Ti4W2AlSn (R-3m)

Ti4W2AlSn was built from Ti4Mo2AlSn (R-3m; itself made from MoFe2Al by substitution) by replacing Mo by W.

Method
GPAW relaxed the cell in PBE, with GPAW's PBE PAW data sets, plane waves to 550 eV, Gaussian smearing of 0.1 eV. A copy was also relaxed with the machine-learned potential SevenNet-l3i5.

Computing times, on virtual CPUs of a shared server
Method | k-points | One run
PBE (GPAW) | 9×9×9 | 3.5 min on 8 CPUs
r2SCAN (VASP) | 9×9×9 | not given
SevenNet-l3i5 | n/a | under 1 s on 1 CPU
One run is the wall time to compute the 8-atom cell from scratch, at fixed geometry with those k-points, plus any analysis of its bands, orbitals and charges, which differs between methods.

The density of states is a broadened average over interpolated bands, and can be 20% or more from the value at the Fermi level itself.

Structure
The crystal is trigonal (R-3m). Its primitive cell in POSCAR format:
Ti4W2AlSn
1.0
4.5454 0 0
-2.2727 3.9364 0
0 -2.6243 7.4365
Al Ti W Sn
1 4 2 1
Direct
0 0 0
0.3728 0.7456 0.1184
0.6272 0.2544 0.8816
0.8777 0.7555 0.6332
0.1223 0.2445 0.3668
0.2505 0.501 0.7515
0.7495 0.499 0.2485
0.5 0 0.5

Stability
At 0 K, SevenNet-l3i5 finds it unstable, with imaginary vibration in a supercell of 64 atoms (down to 41i cm⁻¹).

Properties
Property | PBE | SevenNet-l3i5
Formation energy (eV/atom) | −0.204 | −0.200
Volume per atom (Å³) | 16.63 | 16.66
Bulk modulus (GPa) | n/a | 152
Density of states at E_F (states/eV per atom) | 0.49 | n/a

It has no band gap in PBE, and the states at the Fermi level are mainly Ti d.